Relaxed structures: HfS2

Biaxial strain was applied to HfS2 in the (0001) plane. Positive strain is tensile. The atoms and the rest of the lattice relaxed, so that the only stress is the imposed one.

HfS2 (P-3m1), -3% biaxial strain in the (0001) plane, relaxed in PBE+D3(BJ) (VASP):
{"group": "P-3m1", "cell": {"a": 3.49, "c": 5.814}, "sites": [["Hf", "1a", 0, 0, 0], ["S", "2d", "1/3", "2/3", 0.2584]]}
